Relaxed structures: ScS

In ScS, one Sc atom in 16 was replaced by V, La or W. All runs used one cell of 32 atoms, in which the atoms and the lattice relaxed.

ScS (Fm-3m), relaxed in vdW-DF3-opt1 (Quantum ESPRESSO):
{"group": "Fm-3m", "cell": {"a": 5.164}, "sites": [["S", "4b", 0, 0, 0.5], ["Sc", "4a", 0, 0, 0]]}

V substituting for Sc in ScS (Fm-3m), 1 in 16, spin-polarized, relaxed in r2SCAN (our DFT code):
{"group": "Im-3m", "cell": {"a": 10.407}, "sites": [["S", "8c", 0.25, 0.25, 0.25], ["S", "12d", 0, 0.25, 0.5], ["S", "12e", 0, 0, 0.2445], ["Sc", "6b", 0, 0, 0.5], ["Sc", "24h", 0, 0.2546, 0.2546], ["V", "2a", 0, 0, 0]]}

V substituting for Sc in ScS (Fm-3m), 1 in 16, spin-polarized, relaxed in PBEsol (our DFT code):
{"group": "Im-3m", "cell": {"a": 10.268}, "sites": [["S", "8c", 0.25, 0.25, 0.25], ["S", "12d", 0, 0.25, 0.5], ["S", "12e", 0, 0, 0.2436], ["Sc", "6b", 0, 0, 0.5], ["Sc", "24h", 0, 0.2522, 0.2522], ["V", "2a", 0, 0, 0]]}

V substituting for Sc in ScS (Fm-3m), 1 in 16, spin-polarized, relaxed in r2SCAN+D3(BJ)-ATM (our DFT code):
{"group": "Im-3m", "cell": {"a": 10.36}, "sites": [["S", "8c", 0.25, 0.25, 0.25], ["S", "12d", 0, 0.25, 0.5], ["S", "12e", 0, 0, 0.2444], ["Sc", "6b", 0, 0, 0.5], ["Sc", "24h", 0, 0.2542, 0.2542], ["V", "2a", 0, 0, 0]]}

La substituting for Sc in ScS (Fm-3m), 1 in 16, relaxed in r2SCAN (our DFT code):
{"group": "Im-3m", "cell": {"a": 10.525}, "sites": [["La", "2a", 0, 0, 0], ["S", "8c", 0.25, 0.25, 0.25], ["S", "12d", 0, 0.25, 0.5], ["S", "12e", 0, 0, 0.2631], ["Sc", "6b", 0, 0, 0.5], ["Sc", "24h", 0, 0.2507, 0.2507]]}

La substituting for Sc in ScS (Fm-3m), 1 in 16, relaxed in PBEsol (our DFT code):
{"group": "Im-3m", "cell": {"a": 10.397}, "sites": [["La", "2a", 0, 0, 0], ["S", "8c", 0.25, 0.25, 0.25], ["S", "12d", 0, 0.25, 0.5], ["S", "12e", 0, 0, 0.2629], ["Sc", "6b", 0, 0, 0.5], ["Sc", "24h", 0, 0.2508, 0.2508]]}

La substituting for Sc in ScS (Fm-3m), 1 in 16, relaxed in r2SCAN+D3(BJ)-ATM (our DFT code):
{"group": "Im-3m", "cell": {"a": 10.478}, "sites": [["La", "2a", 0, 0, 0], ["S", "8c", 0.25, 0.25, 0.25], ["S", "12d", 0, 0.25, 0.5], ["S", "12e", 0, 0, 0.2632], ["Sc", "6b", 0, 0, 0.5], ["Sc", "24h", 0, 0.2506, 0.2506]]}

W substituting for Sc in ScS (Fm-3m), 1 in 16, relaxed in r2SCAN (our DFT code):
{"group": "R3m", "cell": {"a": 14.726, "c": 8.988}, "sites": [["S", "3a", 0, 0, 0.4988], ["S", "9b", 0.0017, 0.5009, 0.5041], ["S", "9b", 0.0784, 0.1567, 0.1585], ["S", "9b", 0.1754, 0.0877, 0.8416], ["S", "18c", 0.0033, 0.2485, 0.5032], ["Sc", "9b", 0.0014, 0.5007, 0.9903], ["Sc", "9b", 0.0785, 0.1569, 0.6873], ["Sc", "9b", 0.1696, 0.0848, 0.3364], ["Sc", "18c", 0.0804, 0.4131, 0.6698], ["W", "3a", 0, 0, 0.9332]]}

W substituting for Sc in ScS (Fm-3m), 1 in 16, relaxed in PBEsol (our DFT code):
{"group": "R3m", "cell": {"a": 14.521, "c": 8.892}, "sites": [["S", "3a", 0, 0, 0.5015], ["S", "9b", 0.001, 0.5005, 0.5039], ["S", "9b", 0.0764, 0.1527, 0.1563], ["S", "9b", 0.1749, 0.0874, 0.8405], ["S", "18c", 0.0043, 0.2493, 0.503], ["Sc", "9b", 0.0013, 0.5007, 0.9886], ["Sc", "9b", 0.0793, 0.1586, 0.6858], ["Sc", "9b", 0.1696, 0.0848, 0.3386], ["Sc", "18c", 0, 0.2528, 0.0033], ["W", "3a", 0, 0, 0.9438]]}

W substituting for Sc in ScS (Fm-3m), 1 in 16, relaxed in vdW-DF3-opt1 (Quantum ESPRESSO):
{"group": "R3m", "cell": {"a": 14.579, "c": 8.912}, "sites": [["S", "3a", 0, 0, 0.5011], ["S", "9b", 0.0012, 0.5006, 0.5039], ["S", "9b", 0.0769, 0.1539, 0.1569], ["S", "9b", 0.1757, 0.0879, 0.8405], ["S", "18c", 0.0041, 0.2491, 0.5032], ["Sc", "9b", 0.0018, 0.5009, 0.9884], ["Sc", "9b", 0.0791, 0.1582, 0.6864], ["Sc", "9b", 0.1695, 0.0848, 0.3381], ["Sc", "18c", 0, 0.253, 0.0036], ["W", "3a", 0, 0, 0.9419]]}

W substituting for Sc in ScS (Fm-3m), 1 in 16, relaxed in r2SCAN+D3(BJ)-ATM (our DFT code):
{"group": "R3m", "cell": {"a": 14.662, "c": 8.943}, "sites": [["S", "3a", 0, 0, 0.4993], ["S", "9b", 0.0016, 0.5008, 0.504], ["S", "9b", 0.078, 0.1561, 0.1578], ["S", "9b", 0.1756, 0.0878, 0.8415], ["S", "18c", 0.0035, 0.2485, 0.5034], ["Sc", "9b", 0.0018, 0.5009, 0.9899], ["Sc", "9b", 0.0786, 0.1572, 0.687], ["Sc", "9b", 0.1696, 0.0848, 0.3368], ["Sc", "18c", 0.0801, 0.413, 0.67], ["W", "3a", 0, 0, 0.9359]]}
